Monoclinic FeReS4 from first principles

This crystal was modelled from MnReS4 (P2/m; itself made from MnS2 by substitution) by replacing Mn by Fe.

Method
The geometry is from PBEsol (VASP, 500 eV cutoff) under symmetry constraints. Single-point runs followed with LAK (VASP). Values from the machine-learned potential PET-OMat-S follow a separate relaxation.

Computing times, on virtual CPUs of a shared server
Method | k-points | One run
PBEsol (VASP) | 7×11×6 | 3.3 min on 1 CPU
LAK (VASP) | 7×11×6 | 5.3 min on 2 CPUs
PET-OMat-S | n/a | under 1 s on 1 CPU
One run is the wall time to compute the 6-atom cell from scratch, at fixed geometry with those k-points, plus any analysis of its bands, orbitals and charges, which differs between methods.

A machine-learned potential finds that this structure, once disturbed, distorts and gains at least 45 meV per atom. The density of states is a broadened average over interpolated bands, and can be 20% or more from the value at the Fermi level itself. The properties listed below are for a state with no moment on Fe. The formation energy's elemental references include the S8 molecule.

Structure
data_FeReS4
_symmetry_space_group_name_H-M 'P2/m'
_symmetry_Int_Tables_number 10
_cell_length_a 4.717
_cell_length_b 3.269
_cell_length_c 5.592
_cell_angle_alpha 90
_cell_angle_beta 90.88
_cell_angle_gamma 90
loop_
_atom_site_label
_atom_site_fract_x
_atom_site_fract_y
_atom_site_fract_z
S1 0.2909 0.5 0.1199
S2 0.1835 0 0.6387
Fe1 0 0 0
Re1 0.5 0.5 0.5

Stability
At 0 K, PET-OMat-S finds it unstable, with imaginary vibration in a supercell of 24 atoms (down to 234i cm⁻¹).

Properties
Property | Method and value
Formation energy (eV/atom) | PBEsol gives −0.526, PET-OMat-S gives −0.357
Volume per atom (Å³) | PBEsol gives 14.37, PET-OMat-S gives 15.04
Bulk modulus (GPa) | PET-OMat-S gives 142
Density of states at E_F (states/eV per atom) | PBEsol gives 0.32, LAK gives 0.22

It has no band gap in PBEsol, and the states at the Fermi level are mainly Re d and Fe d.